Mg2HgO3 (C2/m)

This crystal was modelled from HgO (P3221) by replacing 66.7% of the Hg by Mg in an ordered pattern.

Method
VASP relaxed the cell in r2SCAN+D3(BJ), with PBE PAW potentials (O, Mg, Hg), a 520 eV cutoff, Gaussian smearing of 0.02 eV. That geometry also served for the hybrid HSE06+D3(BJ) (VASP). A copy was also relaxed with rev-vdW-DF2 (VASP).

Computing times, on virtual CPUs of a shared Intel Xeon server
Method | k-points | One run
r2SCAN+D3(BJ) (VASP) | 7×7×7 | not given
r2SCAN+D3(BJ) (GPAW) | 7×7×7 | 22 min on 8 CPUs
rev-vdW-DF2 (VASP) | 7×7×7 | not given
TASK (VASP) | 7×7×7 | not given
HSE06+D3(BJ) (VASP) | 4×4×4 | not given
One run is the wall time to compute the 12-atom cell from scratch, at fixed geometry with those k-points, plus any analysis of its bands, orbitals and charges, which differs between methods.

Spin-orbit coupling is left out of the properties listed below, though the crystal holds Hg.

Structure
The crystal is monoclinic (C2/m). Its primitive cell in extended XYZ format, in Å:
12
Lattice="-3.0991 0 0 0 5.5889 -0.0136 1.5495 -2.7758 -7.6838" pbc="T T T"
O -0.517 2.665 -6.389
O 1.033 0.26 -6.165
O -2.066 3.729 -1.291
O -0.517 0.935 -1.284
O -0.517 -1.166 -4.087
O -2.066 2.017 -3.877
Mg -0.517 2.812 -2.593
Mg 1.033 3.652 -5.16
Mg -0.517 1.031 -5.106
Mg 1.033 1.871 -7.672
Hg -2.066 -0.027 -2.712
Hg -0.517 -0.88 -7.54

Properties
Property | Method and value
Band gap (eV) | r2SCAN+D3(BJ) gives 0.37, HSE06+D3(BJ) gives 1.17, rev-vdW-DF2 gives 0.00
Formation energy (eV/atom) | r2SCAN+D3(BJ) gives −1.998, rev-vdW-DF2 gives −1.930
Volume per atom (Å³) | r2SCAN+D3(BJ) gives 11.10, rev-vdW-DF2 gives 11.40
Harmonic-mean electron mass (m_e) | r2SCAN+D3(BJ) gives 0.212

In r2SCAN+D3(BJ) the gap is direct in this ordered cell; the valence edge is mainly O p and Hg d; the conduction edge is mainly Hg s and O s. In GPAW, r2SCAN+D3(BJ) gives a band gap of 0.51 eV.

Stability
At 0 K, the machine-learned potential MACE-MPA-0+D3(BJ) finds no imaginary vibration in a supercell of 24 atoms.